Relaxed structures: V2Si2O7

In V2Si2O7, one O atom in 28 (next to 2 Si) was replaced by N or Cl. All runs used one cell of 44 atoms, in which the atoms and the lattice relaxed.

N substituting for O (next to 2 Si) in V2Si2O7 (Fd-3m), 1 in 28, spin-polarized, relaxed in r2SCAN:
44
Lattice="-4.5718 -4.5517 -0.0072 -4.5718 4.5517 0.0072 0 -0.0143 -9.1182" pbc="T T T"
O -4.601 -0.033 -9.07
O -1.854 0 -9.1
O -4.569 2.701 -9.103
O -6.846 2.27 -8.698
Si -1.143 -1.147 -7.975
Si -7.957 1.107 -8.005
V -3.418 1.171 -8.024
V -5.501 -1.242 -7.813
O -9.117 -0.015 -7.289
O -6.808 0.393 -6.869
O -6.831 -2.287 -6.842
N -4.114 -2.287 -6.842
O -2.236 -0.415 -6.808
O -4.994 2.265 -6.835
O -4.545 -0.007 -6.388
V -5.501 -3.331 -5.871
Si -3.385 -1.129 -5.672
Si -5.714 1.126 -5.702
V -3.418 3.359 -5.646
O -6.846 2.26 -4.972
O -4.581 -1.87 -4.557
O -6.426 -0.022 -4.577
O -0.029 0.012 -4.607
O -4.569 1.829 -4.567
O -2.775 -0.055 -4.483
O -2.31 2.272 -4.119
V -3.471 -3.409 -3.423
Si -5.742 -1.15 -3.425
V -1.208 -1.1 -3.422
Si -3.452 1.13 -3.407
O -4.612 -0.005 -2.689
O -5.032 -2.279 -2.283
O -2.321 -2.279 -2.283
O -6.89 -0.434 -2.3
O -2.318 0.426 -2.259
O -4.156 2.272 -2.276
O -0.041 -0.002 -1.87
V -3.471 -1.149 -1.143
V -5.78 1.093 -1.137
Si -1.171 1.143 -1.134
Si -3.452 3.414 -1.145
O -2.31 2.272 -0.433
O -7.347 0.048 -0.076
O -4.581 -2.689 -0.009

N substituting for O (next to 2 Si) in V2Si2O7 (Fd-3m), 1 in 28, spin-polarized, relaxed in PBEsol:
44
Lattice="-4.5649 -4.5448 -0.0059 -4.5649 4.5448 0.0059 0 -0.0117 -9.1032" pbc="T T T"
O -4.595 -0.026 -9.06
O -1.862 0.004 -9.085
O -4.561 2.688 -9.087
O -6.834 2.27 -8.702
Si -1.141 -1.142 -7.962
Si -7.946 1.113 -7.988
V -3.416 1.165 -8.001
V -5.494 -1.242 -7.809
O -9.1 -0.016 -7.264
O -6.797 0.38 -6.858
O -6.83 -2.281 -6.83
N -4.112 -2.281 -6.83
O -2.232 -0.398 -6.797
O -4.98 2.264 -6.824
O -4.535 -0.001 -6.39
V -5.494 -3.321 -5.852
Si -3.382 -1.131 -5.667
Si -5.706 1.124 -5.693
V -3.416 3.362 -5.648
O -6.834 2.257 -4.947
O -6.427 -0.021 -4.57
O -0.03 0.008 -4.595
O -4.561 1.839 -4.562
O -4.574 -1.878 -4.549
O -2.762 -0.058 -4.474
O -2.306 2.269 -4.122
V -3.464 -3.4 -3.421
Si -5.733 -1.147 -3.419
V -1.206 -1.101 -3.416
Si -3.447 1.128 -3.402
O -4.606 -0.004 -2.673
O -5.009 -2.275 -2.279
O -2.317 -2.275 -2.279
O -6.878 -0.42 -2.296
O -2.313 0.414 -2.255
O -4.161 2.269 -2.273
O -0.041 -0.002 -1.879
V -3.464 -1.151 -1.136
V -5.771 1.095 -1.136
Si -1.168 1.141 -1.133
Si -3.447 3.411 -1.143
O -2.306 2.27 -0.424
O -7.327 0.052 -0.078
O -4.574 -2.673 -0.008

Cl substituting for O (next to 2 Si) in V2Si2O7 (Fd-3m), 1 in 28, spin-polarized, relaxed in r2SCAN:
44
Lattice="-4.59 -4.6312 -0.1113 -4.59 4.6312 0.1113 0 -0.2229 -9.2853" pbc="T T T"
O -4.591 -0.285 -9.273
O -1.845 -0.268 -9.279
O -6.901 2.086 -8.786
V -5.975 -1.351 -8.303
Si -7.932 0.772 -8.298
Si -5.72 3.247 -8.07
V -3.5 0.916 -8.042
O -4.452 4.291 -7.475
Cl -4.34 -2.483 -7.02
O -6.838 0.242 -7.004
O -2.248 -0.576 -6.924
O -5.099 2.148 -6.908
O -2.48 2.148 -6.908
O -4.452 0.006 -6.342
V -3.5 3.381 -5.775
Si -5.72 1.05 -5.746
Si -3.342 -1.107 -5.63
V -1.385 1.017 -5.625
O -2.311 -2.421 -5.142
O -4.591 -4.681 -4.766
O -4.494 -1.82 -4.553
O -6.435 -0.066 -4.649
O -4.585 1.828 -4.568
O -2.669 -0.063 -4.498
O -6.87 -2.374 -4.221
V -3.432 -3.507 -3.602
Si -5.733 -1.207 -3.494
Si -3.44 1.125 -3.399
V -5.654 3.417 -3.318
O -4.613 -0.023 -2.723
O -5.043 -2.371 -2.377
O -6.917 -0.531 -2.398
O -6.874 2.26 -2.266
O -4.163 2.26 -2.266
O -2.327 0.419 -2.244
O -4.613 4.542 -1.809
V -3.432 -1.236 -1.152
V -5.654 1.102 -1.213
Si -1.143 1.096 -1.148
Si -3.44 3.395 -1.132
O -2.28 2.262 -0.422
O -4.494 -2.923 -0.201
O -7.259 -0.048 -0.145
O -4.585 2.692 0.037

Cl substituting for O (next to 2 Si) in V2Si2O7 (Fd-3m), 1 in 28, spin-polarized, relaxed in PBEsol:
44
Lattice="-4.5776 -4.6248 -0.1097 -4.5776 4.6248 0.1097 0 -0.2197 -9.2704" pbc="T T T"
O -1.857 -0.255 -9.255
O -4.589 -0.281 -9.249
O -2.307 -2.525 -8.881
V -5.953 -1.348 -8.304
Si -7.904 0.781 -8.279
Si -5.701 3.249 -8.056
V -3.484 0.915 -8.025
O -4.426 4.285 -7.457
Cl -4.349 -2.477 -7.008
O -6.803 0.229 -7.001
O -2.226 -0.559 -6.904
O -5.062 2.148 -6.898
O -2.455 2.148 -6.898
O -4.426 0.01 -6.339
V -3.484 3.38 -5.771
Si -5.701 1.046 -5.74
Si -3.326 -1.11 -5.626
V -1.376 1.018 -5.602
O -2.307 -2.43 -5.134
O -4.589 -4.674 -4.767
O -6.434 -0.075 -4.651
O -4.575 1.829 -4.563
O -4.48 -1.827 -4.547
O -2.641 -0.07 -4.483
O -6.847 -2.381 -4.232
V -3.43 -3.502 -3.592
Si -5.72 -1.204 -3.491
Si -3.439 1.121 -3.391
V -5.645 3.403 -3.321
O -4.608 -0.026 -2.712
O -5.019 -2.367 -2.372
O -6.914 -0.53 -2.408
O -6.862 2.257 -2.263
O -4.17 2.257 -2.263
O -2.336 0.42 -2.227
O -4.608 4.541 -1.814
V -3.43 -1.233 -1.153
V -5.645 1.112 -1.204
Si -1.143 1.095 -1.144
Si -3.439 3.394 -1.134
O -2.27 2.271 -0.404
O -4.48 -2.907 -0.198
O -7.219 -0.04 -0.152
O -4.575 2.686 0.037
